Relaxed structures: RbAgI2

In RbAgI2, one I atom in 18 was replaced by Cl, Br or Te. All runs used one cell of 36 atoms, in which the atoms and the lattice relaxed.

RbAgI2 (I-4m2), relaxed in PBEsol:
{"group": "I-4m2", "cell": {"a": 4.493, "c": 14.788}, "sites": [["Ag", "2d", 0, 0.5, 0.75], ["I", "4e", 0, 0, 0.3629], ["Rb", "2a", 0, 0, 0]]}

RbAgI2 (I-4m2), relaxed in r2SCAN+D3(BJ):
{"group": "I-4m2", "cell": {"a": 4.489, "c": 15.171}, "sites": [["Ag", "2d", 0, 0.5, 0.75], ["I", "4e", 0, 0, 0.3645], ["Rb", "2a", 0, 0, 0]]}

Cl substituting for I in RbAgI2 (I-4m2), 1 in 18, relaxed in HSE06:
{"group": "Imm2", "cell": {"a": 13.621, "b": 13.721, "c": 15.255}, "sites": [["Ag", "2b", 0, 0.5, 0.416], ["Ag", "4c", 0.1512, 0, 0.9225], ["Ag", "4d", 0, 0.1652, 0.4163], ["Ag", "8e", 0.1674, 0.3349, 0.9157], ["Cl", "2a", 0, 0, 0.0337], ["I", "2a", 0, 0, 0.3002], ["I", "4c", 0.1686, 0.5, 0.8012], ["I", "4c", 0.1706, 0.5, 0.5274], ["I", "4d", 0, 0.3321, 0.3035], ["I", "4d", 0, 0.335, 0.0303], ["I", "8e", 0.1636, 0.165, 0.8071], ["I", "8e", 0.1666, 0.1659, 0.5315], ["Rb", "2a", 0, 0, 0.667], ["Rb", "4c", 0.1681, 0.5, 0.1717], ["Rb", "4d", 0, 0.3333, 0.667], ["Rb", "8e", 0.1623, 0.1632, 0.159]]}

Cl substituting for I in RbAgI2 (I-4m2), 1 in 18, relaxed in PBEsol:
{"group": "Imm2", "cell": {"a": 13.362, "b": 13.48, "c": 14.702}, "sites": [["Ag", "2b", 0, 0.5, 0.4149], ["Ag", "4c", 0.1505, 0, 0.9232], ["Ag", "4d", 0, 0.1649, 0.4165], ["Ag", "8e", 0.1677, 0.3354, 0.9156], ["Cl", "2a", 0, 0, 0.0344], ["I", "2a", 0, 0, 0.3006], ["I", "4c", 0.1696, 0.5, 0.8008], ["I", "4c", 0.1703, 0.5, 0.5263], ["I", "4d", 0, 0.3315, 0.3035], ["I", "4d", 0, 0.3369, 0.0298], ["I", "8e", 0.1633, 0.1649, 0.808], ["I", "8e", 0.1666, 0.1656, 0.5317], ["Rb", "2a", 0, 0, 0.6675], ["Rb", "4c", 0.1682, 0.5, 0.1721], ["Rb", "4d", 0, 0.3337, 0.6671], ["Rb", "8e", 0.1622, 0.1635, 0.1583]]}

Cl substituting for I in RbAgI2 (I-4m2), 1 in 18, relaxed in r2SCAN:
{"group": "Imm2", "cell": {"a": 13.521, "b": 13.625, "c": 15.159}, "sites": [["Ag", "2b", 0, 0.5, 0.4156], ["Ag", "4c", 0.1476, 0, 0.9231], ["Ag", "4d", 0, 0.1648, 0.4167], ["Ag", "8e", 0.1678, 0.3354, 0.9155], ["Cl", "2a", 0, 0, 0.0371], ["I", "2a", 0, 0, 0.3002], ["I", "4c", 0.1688, 0.5, 0.8002], ["I", "4c", 0.1713, 0.5, 0.5263], ["I", "4d", 0, 0.3316, 0.3032], ["I", "4d", 0, 0.3352, 0.0301], ["I", "8e", 0.1635, 0.1648, 0.8073], ["I", "8e", 0.1668, 0.1656, 0.532], ["Rb", "2a", 0, 0, 0.6673], ["Rb", "4c", 0.1678, 0.5, 0.1717], ["Rb", "4d", 0, 0.3337, 0.6661], ["Rb", "8e", 0.1622, 0.1632, 0.1591]]}

Cl substituting for I in RbAgI2 (I-4m2), 1 in 18, relaxed in r2SCAN+D3(BJ):
{"group": "Imm2", "cell": {"a": 13.343, "b": 13.449, "c": 15.084}, "sites": [["Ag", "2b", 0, 0.5, 0.4154], ["Ag", "4c", 0.1458, 0, 0.9235], ["Ag", "4d", 0, 0.1651, 0.4169], ["Ag", "8e", 0.1682, 0.3354, 0.9152], ["Cl", "2a", 0, 0, 0.0401], ["I", "2a", 0, 0, 0.2997], ["I", "4c", 0.1689, 0.5, 0.7989], ["I", "4c", 0.1716, 0.5, 0.5268], ["I", "4d", 0, 0.3315, 0.3018], ["I", "4d", 0, 0.335, 0.0306], ["I", "8e", 0.1639, 0.1645, 0.8061], ["I", "8e", 0.1668, 0.1658, 0.5332], ["Rb", "2a", 0, 0, 0.6673], ["Rb", "4c", 0.1674, 0.5, 0.1709], ["Rb", "4d", 0, 0.3339, 0.6659], ["Rb", "8e", 0.1622, 0.1633, 0.1597]]}

Br substituting for I in RbAgI2 (I-4m2), 1 in 18, relaxed in HSE06:
{"group": "Imm2", "cell": {"a": 13.662, "b": 13.724, "c": 15.289}, "sites": [["Ag", "2b", 0, 0.5, 0.4162], ["Ag", "4c", 0.1583, 0, 0.9197], ["Ag", "4d", 0, 0.1657, 0.4164], ["Ag", "8e", 0.1672, 0.3344, 0.9162], ["Br", "2a", 0, 0, 0.0331], ["I", "2a", 0, 0, 0.3014], ["I", "4c", 0.1678, 0.5, 0.8021], ["I", "4c", 0.1689, 0.5, 0.5285], ["I", "4d", 0, 0.3326, 0.3035], ["I", "4d", 0, 0.3342, 0.0302], ["I", "8e", 0.1648, 0.1659, 0.8056], ["I", "8e", 0.1666, 0.1661, 0.5309], ["Rb", "2a", 0, 0, 0.6671], ["Rb", "4c", 0.1675, 0.5, 0.1697], ["Rb", "4d", 0, 0.3333, 0.6669], ["Rb", "8e", 0.164, 0.1645, 0.1618]]}

Br substituting for I in RbAgI2 (I-4m2), 1 in 18, relaxed in PBEsol:
{"group": "Imm2", "cell": {"a": 13.406, "b": 13.478, "c": 14.74}, "sites": [["Ag", "2b", 0, 0.5, 0.4158], ["Ag", "4c", 0.1581, 0, 0.9201], ["Ag", "4d", 0, 0.1657, 0.4164], ["Ag", "8e", 0.1672, 0.3345, 0.9161], ["Br", "2a", 0, 0, 0.0333], ["I", "2a", 0, 0, 0.3018], ["I", "4c", 0.1683, 0.5, 0.8021], ["I", "4c", 0.1687, 0.5, 0.528], ["I", "4d", 0, 0.3324, 0.3036], ["I", "4d", 0, 0.3351, 0.0298], ["I", "8e", 0.1646, 0.1657, 0.806], ["I", "8e", 0.1666, 0.1661, 0.5307], ["Rb", "2a", 0, 0, 0.6669], ["Rb", "4c", 0.1675, 0.5, 0.1697], ["Rb", "4d", 0, 0.3335, 0.667], ["Rb", "8e", 0.164, 0.1647, 0.1618]]}

Br substituting for I in RbAgI2 (I-4m2), 1 in 18, relaxed in r2SCAN:
{"group": "Imm2", "cell": {"a": 13.566, "b": 13.63, "c": 15.197}, "sites": [["Ag", "2b", 0, 0.5, 0.4159], ["Ag", "4c", 0.1566, 0, 0.92], ["Ag", "4d", 0, 0.1653, 0.4166], ["Ag", "8e", 0.1674, 0.3348, 0.9161], ["Br", "2a", 0, 0, 0.0348], ["I", "2a", 0, 0, 0.3012], ["I", "4c", 0.168, 0.5, 0.8014], ["I", "4c", 0.1692, 0.5, 0.528], ["I", "4d", 0, 0.3322, 0.3033], ["I", "4d", 0, 0.3343, 0.0301], ["I", "8e", 0.1648, 0.1659, 0.8056], ["I", "8e", 0.1666, 0.1659, 0.5313], ["Rb", "2a", 0, 0, 0.6674], ["Rb", "4c", 0.1673, 0.5, 0.1698], ["Rb", "4d", 0, 0.3335, 0.6664], ["Rb", "8e", 0.164, 0.1646, 0.1619]]}

Br substituting for I in RbAgI2 (I-4m2), 1 in 18, relaxed in r2SCAN+D3(BJ):
{"group": "Imm2", "cell": {"a": 13.39, "b": 13.454, "c": 15.124}, "sites": [["Ag", "2b", 0, 0.5, 0.416], ["Ag", "4c", 0.1555, 0, 0.9204], ["Ag", "4d", 0, 0.1657, 0.4166], ["Ag", "8e", 0.1675, 0.3346, 0.9159], ["Br", "2a", 0, 0, 0.0372], ["I", "2a", 0, 0, 0.3006], ["I", "4c", 0.1679, 0.5, 0.8003], ["I", "4c", 0.1694, 0.5, 0.5289], ["I", "4d", 0, 0.3323, 0.302], ["I", "4d", 0, 0.334, 0.031], ["I", "8e", 0.165, 0.1656, 0.8043], ["I", "8e", 0.1667, 0.1661, 0.5324], ["Rb", "2a", 0, 0, 0.6671], ["Rb", "4c", 0.1671, 0.5, 0.1691], ["Rb", "4d", 0, 0.3337, 0.6662], ["Rb", "8e", 0.1641, 0.1647, 0.1624]]}

Te substituting for I in RbAgI2 (I-4m2), 1 in 18, spin-polarized, relaxed in HSE06:
{"group": "Imm2", "cell": {"a": 13.623, "b": 13.804, "c": 15.38}, "sites": [["Ag", "2a", 0, 0, 0.5846], ["Ag", "4c", 0.1683, 0.5, 0.0839], ["Ag", "4d", 0, 0.3427, 0.586], ["Ag", "8e", 0.1705, 0.1674, 0.0835], ["I", "2b", 0, 0.5, 0.9712], ["I", "4c", 0.166, 0, 0.4684], ["I", "4c", 0.1816, 0, 0.1953], ["I", "4d", 0, 0.1632, 0.9735], ["I", "4d", 0, 0.1666, 0.6956], ["I", "8e", 0.165, 0.3308, 0.4675], ["I", "8e", 0.1672, 0.3332, 0.1956], ["Rb", "2b", 0, 0.5, 0.3337], ["Rb", "4c", 0.1659, 0, 0.8313], ["Rb", "4d", 0, 0.1656, 0.3307], ["Rb", "8e", 0.1642, 0.3295, 0.8382], ["Te", "2b", 0, 0.5, 0.6922]]}

Te substituting for I in RbAgI2 (I-4m2), 1 in 18, spin-polarized, relaxed in PBEsol:
{"group": "Imm2", "cell": {"a": 13.337, "b": 13.559, "c": 14.824}, "sites": [["Ag", "2a", 0, 0, 0.5849], ["Ag", "4c", 0.1699, 0.5, 0.0851], ["Ag", "4d", 0, 0.3466, 0.5886], ["Ag", "8e", 0.1715, 0.1671, 0.0825], ["I", "2b", 0, 0.5, 0.9744], ["I", "4c", 0.1657, 0, 0.4677], ["I", "4c", 0.1854, 0, 0.1935], ["I", "4d", 0, 0.1619, 0.9742], ["I", "4d", 0, 0.1673, 0.6944], ["I", "8e", 0.1626, 0.3297, 0.4678], ["I", "8e", 0.1681, 0.3325, 0.1954], ["Rb", "2b", 0, 0.5, 0.332], ["Rb", "4c", 0.1661, 0, 0.8305], ["Rb", "4d", 0, 0.1641, 0.3277], ["Rb", "8e", 0.1629, 0.3301, 0.8384], ["Te", "2b", 0, 0.5, 0.699]]}

Te substituting for I in RbAgI2 (I-4m2), 1 in 18, spin-polarized, relaxed in r2SCAN:
{"group": "Imm2", "cell": {"a": 13.515, "b": 13.715, "c": 15.285}, "sites": [["Ag", "2a", 0, 0, 0.5852], ["Ag", "4c", 0.1697, 0.5, 0.0843], ["Ag", "4d", 0, 0.3468, 0.5872], ["Ag", "8e", 0.1712, 0.1676, 0.083], ["I", "2b", 0, 0.5, 0.9728], ["I", "4c", 0.1656, 0, 0.4676], ["I", "4c", 0.1819, 0, 0.1948], ["I", "4d", 0, 0.163, 0.9735], ["I", "4d", 0, 0.1672, 0.6953], ["I", "8e", 0.1637, 0.3307, 0.4674], ["I", "8e", 0.1677, 0.333, 0.1959], ["Rb", "2b", 0, 0.5, 0.3321], ["Rb", "4c", 0.1658, 0, 0.8314], ["Rb", "4d", 0, 0.1648, 0.3289], ["Rb", "8e", 0.1639, 0.3298, 0.8381], ["Te", "2b", 0, 0.5, 0.6963]]}

Te substituting for I in RbAgI2 (I-4m2), 1 in 18, spin-polarized, relaxed in r2SCAN+D3(BJ):
{"group": "Imm2", "cell": {"a": 13.332, "b": 13.547, "c": 15.207}, "sites": [["Ag", "2a", 0, 0, 0.5849], ["Ag", "4c", 0.1702, 0.5, 0.0847], ["Ag", "4d", 0, 0.347, 0.5876], ["Ag", "8e", 0.1715, 0.1675, 0.0829], ["I", "2b", 0, 0.5, 0.9723], ["I", "4c", 0.1657, 0, 0.4662], ["I", "4c", 0.1826, 0, 0.1958], ["I", "4d", 0, 0.1626, 0.9724], ["I", "4d", 0, 0.1672, 0.6961], ["I", "8e", 0.1632, 0.3306, 0.4663], ["I", "8e", 0.1678, 0.3328, 0.197], ["Rb", "2b", 0, 0.5, 0.3312], ["Rb", "4c", 0.1661, 0, 0.8317], ["Rb", "4d", 0, 0.1642, 0.328], ["Rb", "8e", 0.1636, 0.3297, 0.8384], ["Te", "2b", 0, 0.5, 0.6986]]}
